Relaxed structures: AlGaP2O8

In AlGaP2O8, every Al atom was replaced by Mn or In. Each began in the structure of AlGaP2O8, and the atoms and the lattice relaxed within its symmetry.

AlGaP2O8 (C2), relaxed in HSE06 (our DFT code):
{"group": "C2", "cell": {"a": 7.188, "b": 7.174, "c": 7.078, "beta": 90.48}, "sites": [["Al", "2a", 0, 0.1988, 0], ["Ga", "2b", 0, 0.7984, 0.5], ["O", "4c", 0.0676, 0.6616, 0.2957], ["O", "4c", 0.0844, 0.3329, 0.1859], ["O", "4c", 0.1724, 0.0562, 0.9096], ["O", "4c", 0.1917, 0.9507, 0.5701], ["P", "4c", 0.1988, 0.5, 0.2504]]}

AlGaP2O8 (C2), relaxed in LDA (VASP):
{"group": "C2", "cell": {"a": 6.949, "b": 6.934, "c": 6.828, "beta": 90.57}, "sites": [["Al", "2a", 0, 0.1828, 0], ["Ga", "2b", 0, 0.8136, 0.5], ["O", "4c", 0.0488, 0.6736, 0.2825], ["O", "4c", 0.0606, 0.3218, 0.2028], ["O", "4c", 0.1884, 0.038, 0.9252], ["O", "4c", 0.2023, 0.9685, 0.5601], ["P", "4c", 0.1816, 0.4999, 0.25]]}

AlGaP2O8 (C2), relaxed in BEEF-vdW (VASP):
{"group": "C2", "cell": {"a": 7.128, "b": 7.102, "c": 6.955, "beta": 90.61}, "sites": [["Al", "2a", 0, 0.1881, 0], ["Ga", "2b", 0, 0.8078, 0.5], ["O", "4c", 0.0564, 0.669, 0.2837], ["O", "4c", 0.0708, 0.3257, 0.1977], ["O", "4c", 0.1824, 0.0431, 0.9201], ["O", "4c", 0.1996, 0.9643, 0.5624], ["P", "4c", 0.1883, 0.4999, 0.2496]]}

AlGaP2O8 (C2), relaxed in r2SCAN+rVV10 (our DFT code):
{"group": "C2", "cell": {"a": 6.928, "b": 6.894, "c": 6.753, "beta": 90.53}, "sites": [["Al", "2a", 0, 0.1792, 0], ["Ga", "2b", 0, 0.8171, 0.5], ["O", "4c", 0.0454, 0.676, 0.2773], ["O", "4c", 0.0562, 0.3195, 0.2071], ["O", "4c", 0.1917, 0.0329, 0.9293], ["O", "4c", 0.2052, 0.9734, 0.5582], ["P", "4c", 0.1779, 0.5, 0.2491]]}

AlGaP2O8 (C2), relaxed in PBE0 (our DFT code):
{"group": "C2", "cell": {"a": 7.186, "b": 7.173, "c": 7.076, "beta": 90.48}, "sites": [["Al", "2a", 0, 0.1988, 0], ["Ga", "2b", 0, 0.7985, 0.5], ["O", "4c", 0.0675, 0.6616, 0.2957], ["O", "4c", 0.0843, 0.3328, 0.1859], ["O", "4c", 0.1724, 0.0562, 0.9095], ["O", "4c", 0.1918, 0.9507, 0.57], ["P", "4c", 0.1987, 0.5, 0.2505]]}

MnGaP2O8 (C2), spin-polarized, relaxed in PBEsol (our DFT code):
{"group": "C2", "cell": {"a": 5.924, "b": 7.603, "c": 7.332, "beta": 92.79}, "sites": [["Ga", "2b", 0, 0.7983, 0.5], ["Mn", "2a", 0, 0.1976, 0], ["O", "4c", 0.0125, 0.3583, 0.8122], ["O", "4c", 0.0232, 0.6726, 0.2887], ["O", "4c", 0.1617, 0.025, 0.8812], ["O", "4c", 0.2394, 0.9453, 0.5518], ["P", "4c", 0.1561, 0.5008, 0.2594]]}

MnGaP2O8 (C2), spin-polarized, relaxed in r2SCAN (our DFT code):
{"group": "C2", "cell": {"a": 5.847, "b": 7.618, "c": 7.299, "beta": 92.96}, "sites": [["Ga", "2b", 0, 0.7994, 0.5], ["Mn", "2a", 0, 0.1972, 0], ["O", "4c", 0.0181, 0.3586, 0.8109], ["O", "4c", 0.0182, 0.6718, 0.289], ["O", "4c", 0.1654, 0.0242, 0.8806], ["O", "4c", 0.2414, 0.9462, 0.5517], ["P", "4c", 0.1513, 0.5008, 0.2599]]}

MnGaP2O8 (C2), spin-polarized, relaxed in BEEF-vdW (VASP):
{"group": "C2", "cell": {"a": 6.142, "b": 7.643, "c": 7.371, "beta": 92.6}, "sites": [["Ga", "2b", 0, 0.7998, 0.5], ["Mn", "2a", 0, 0.1973, 0], ["O", "4c", 0.002, 0.3562, 0.8059], ["O", "4c", 0.0318, 0.6717, 0.2891], ["O", "4c", 0.1702, 0.0242, 0.8871], ["O", "4c", 0.2318, 0.9483, 0.555], ["P", "4c", 0.1604, 0.501, 0.2589]]}

MnGaP2O8 (C2), spin-polarized, relaxed in r2SCAN+rVV10 (our DFT code):
{"group": "C2", "cell": {"a": 5.674, "b": 7.615, "c": 7.216, "beta": 93.73}, "sites": [["Ga", "2b", 0, 0.8001, 0.5], ["Mn", "2a", 0, 0.1948, 0], ["O", "4c", 0.0042, 0.6727, 0.2848], ["O", "4c", 0.032, 0.3576, 0.8118], ["O", "4c", 0.1677, 0.0218, 0.8795], ["O", "4c", 0.2479, 0.9495, 0.5474], ["P", "4c", 0.1417, 0.501, 0.2597]]}

InGaP2O8 (C2), relaxed in PBEsol (our DFT code):
{"group": "C2", "cell": {"a": 7.053, "b": 7.06, "c": 7.225, "beta": 90.05}, "sites": [["Ga", "2b", 0, 0.8165, 0.5], ["In", "2a", 0, 0.1925, 0], ["O", "4c", 0.0448, 0.3256, 0.2451], ["O", "4c", 0.0598, 0.6812, 0.2929], ["O", "4c", 0.1922, 0.9764, 0.5671], ["O", "4c", 0.2144, 0.0135, 0.9228], ["P", "4c", 0.1775, 0.4988, 0.2628]]}

InGaP2O8 (C2), relaxed in r2SCAN (our DFT code):
{"group": "C2", "cell": {"a": 6.984, "b": 7.005, "c": 7.172, "beta": 90.2}, "sites": [["Ga", "2a", 0, 0.8205, 0], ["In", "2b", 0, 0.1883, 0.5], ["O", "4c", 0.0389, 0.325, 0.7471], ["O", "4c", 0.0542, 0.6822, 0.7916], ["O", "4c", 0.196, 0.9786, 0.0663], ["O", "4c", 0.2189, 0.011, 0.4225], ["P", "4c", 0.1719, 0.4987, 0.7634]]}

InGaP2O8 (C2), relaxed in LDA (VASP):
{"group": "C2", "cell": {"a": 6.795, "b": 6.809, "c": 7.078, "beta": 90.33}, "sites": [["Ga", "2a", 0, 0.8289, 0], ["In", "2b", 0, 0.1809, 0.5], ["O", "4c", 0.0259, 0.3181, 0.7523], ["O", "4c", 0.0403, 0.6885, 0.7856], ["O", "4c", 0.2044, 0.9873, 0.0615], ["O", "4c", 0.2273, 0.0024, 0.4259], ["P", "4c", 0.1612, 0.4987, 0.7635]]}

InGaP2O8 (C2), relaxed in BEEF-vdW (VASP):
{"group": "C2", "cell": {"a": 7.15, "b": 7.138, "c": 7.221, "beta": 90.27}, "sites": [["Ga", "2b", 0, 0.818, 0.5], ["In", "2a", 0, 0.1892, 0], ["O", "4c", 0.0458, 0.3275, 0.2466], ["O", "4c", 0.0609, 0.6801, 0.2919], ["O", "4c", 0.193, 0.9775, 0.5667], ["O", "4c", 0.2161, 0.0124, 0.9223], ["P", "4c", 0.1767, 0.4989, 0.2633]]}

InGaP2O8 (C2), relaxed in r2SCAN+rVV10 (our DFT code):
{"group": "C2", "cell": {"a": 6.834, "b": 6.835, "c": 7.057, "beta": 90.47}, "sites": [["Ga", "2a", 0, 0.8287, 0], ["In", "2b", 0, 0.1803, 0.5], ["O", "4c", 0.0265, 0.3191, 0.7541], ["O", "4c", 0.0409, 0.6881, 0.7841], ["O", "4c", 0.2044, 0.988, 0.0612], ["O", "4c", 0.2281, 0.0016, 0.4259], ["P", "4c", 0.161, 0.4987, 0.7637]]}

InGaP2O8 (C2), relaxed in PBE0 (our DFT code):
{"group": "C2", "cell": {"a": 7.215, "b": 7.202, "c": 7.29, "beta": 90.09}, "sites": [["Ga", "2b", 0, 0.8097, 0.5], ["In", "2a", 0, 0.1968, 0], ["O", "4c", 0.057, 0.3329, 0.2355], ["O", "4c", 0.0729, 0.6743, 0.3024], ["O", "4c", 0.1844, 0.9652, 0.5746], ["O", "4c", 0.2077, 0.0252, 0.9183], ["P", "4c", 0.1866, 0.4991, 0.2621]]}

MnGaP2O8 (C2), held on the lattice of AlGaP2O8, spin-polarized, relaxed in HSE06 (our DFT code):
{"group": "C2", "cell": {"a": 7.188, "b": 7.175, "c": 7.079, "beta": 90.48}, "sites": [["Ga", "2b", 0, 0.8093, 0.5], ["Mn", "2a", 0, 0.1964, 0], ["O", "4c", 0.0495, 0.3445, 0.2069], ["O", "4c", 0.0749, 0.6771, 0.2949], ["O", "4c", 0.1753, 0.0268, 0.9023], ["O", "4c", 0.2056, 0.9484, 0.5595], ["P", "4c", 0.1881, 0.5003, 0.2594]]}

MnGaP2O8 (C2), held on the lattice of AlGaP2O8, spin-polarized, relaxed in PBEsol (our DFT code):
{"group": "C2", "cell": {"a": 7.106, "b": 7.089, "c": 6.995, "beta": 90.58}, "sites": [["Ga", "2b", 0, 0.8144, 0.5], ["Mn", "2a", 0, 0.1901, 0], ["O", "4c", 0.0409, 0.3399, 0.2123], ["O", "4c", 0.0675, 0.6827, 0.2871], ["O", "4c", 0.1779, 0.0185, 0.9061], ["O", "4c", 0.2107, 0.9562, 0.552], ["P", "4c", 0.1824, 0.5004, 0.2597]]}

MnGaP2O8 (C2), held on the lattice of AlGaP2O8, spin-polarized, relaxed in r2SCAN (our DFT code):
{"group": "C2", "cell": {"a": 7.046, "b": 7.028, "c": 6.913, "beta": 90.54}, "sites": [["Ga", "2b", 0, 0.8194, 0.5], ["Mn", "2a", 0, 0.1863, 0], ["O", "4c", 0.0347, 0.338, 0.2173], ["O", "4c", 0.0626, 0.6842, 0.285], ["O", "4c", 0.185, 0.0141, 0.9095], ["O", "4c", 0.2129, 0.9606, 0.5515], ["P", "4c", 0.1768, 0.5004, 0.2597]]}

MnGaP2O8 (C2), held on the lattice of AlGaP2O8, spin-polarized, relaxed in BEEF-vdW (VASP):
{"group": "C2", "cell": {"a": 7.127, "b": 7.101, "c": 6.954, "beta": 90.61}, "sites": [["Ga", "2b", 0, 0.819, 0.5], ["Mn", "2a", 0, 0.1862, 0], ["O", "4c", 0.0382, 0.3358, 0.2203], ["O", "4c", 0.0619, 0.6825, 0.2833], ["O", "4c", 0.1879, 0.0145, 0.912], ["O", "4c", 0.2113, 0.9642, 0.5519], ["P", "4c", 0.1774, 0.5004, 0.2592]]}

MnGaP2O8 (C2), held on the lattice of AlGaP2O8, spin-polarized, relaxed in r2SCAN+rVV10 (our DFT code):
{"group": "C2", "cell": {"a": 6.928, "b": 6.895, "c": 6.754, "beta": 90.53}, "sites": [["Ga", "2b", 0, 0.8279, 0.5], ["Mn", "2a", 0, 0.178, 0], ["O", "4c", 0.0231, 0.3331, 0.2242], ["O", "4c", 0.0527, 0.6893, 0.277], ["O", "4c", 0.1922, 0.0045, 0.9148], ["O", "4c", 0.219, 0.9699, 0.5455], ["P", "4c", 0.1677, 0.5003, 0.2596]]}
